CoPd3Sn4 (P-3m1)

This crystal was modelled from CoCu3Sn4 (P-3m1; itself made from SnCu by substitution) by replacing Cu by Pd.

How was it computed?
Structure relaxed by r2SCAN in our DFT code. Relaxed separately: PBEsol (our DFT code) and the machine-learned potential MACE-MPA-0.

Computing times, on virtual CPUs of a shared AMD EPYC server
Method | k-points | One run
r2SCAN (our DFT code) | 10×10×4 | 78 s on 1 CPU
PBEsol (our DFT code) | 10×10×4 | 42 s on 1 CPU
MVS (VASP) | 10×10×4 | not given
r2SCAN+rVV10 (our DFT code) | 10×10×4 | 45 s on 1 CPU
MACE-MPA-0 | n/a | under 1 s on 1 CPU
One run is the wall time to compute the 8-atom cell from scratch, at fixed geometry with those k-points, plus any analysis of its bands, orbitals and charges, which differs between methods.

The properties listed below are for a state with no moment on Co. The density of states is a broadened average over interpolated bands, and can be 20% or more from the value at the Fermi level itself.

Where are the atoms?
data_CoPd3Sn4
_symmetry_space_group_name_H-M 'P-3m1'
_symmetry_Int_Tables_number 164
_cell_length_a 4.036
_cell_length_b 4.036
_cell_length_c 10.903
_cell_angle_alpha 90
_cell_angle_beta 90
_cell_angle_gamma 120
loop_
_atom_site_label
_atom_site_fract_x
_atom_site_fract_y
_atom_site_fract_z
Co1 0 0 0.5
Pd1 0 0 0.2574
Pd2 0 0 0
Sn1 0.6667 0.3333 0.1306
Sn2 0.3333 0.6667 0.3937

What is known of its stability?
At 0 K, PBEsol finds no imaginary vibration at the zone centre.

What does the calculation predict?
Property | r2SCAN | PBEsol | MACE-MPA-0
Formation energy (eV/atom) | −0.332 | −0.429 | −0.384
Volume per atom (Å³) | 19.23 | 18.88 | 19.84
Bulk modulus (GPa) | 122 | 127 | 97
Density of states at E_F (states/eV per atom) | 0.48 | 0.51 | n/a
Shear modulus (GPa) | 45 | 45 | 31
Debye temperature from elasticity (K) | 275 | 275 | 232
Highest phonon at Γ (cm⁻¹) | n/a | 237 | 197

It has no band gap in r2SCAN.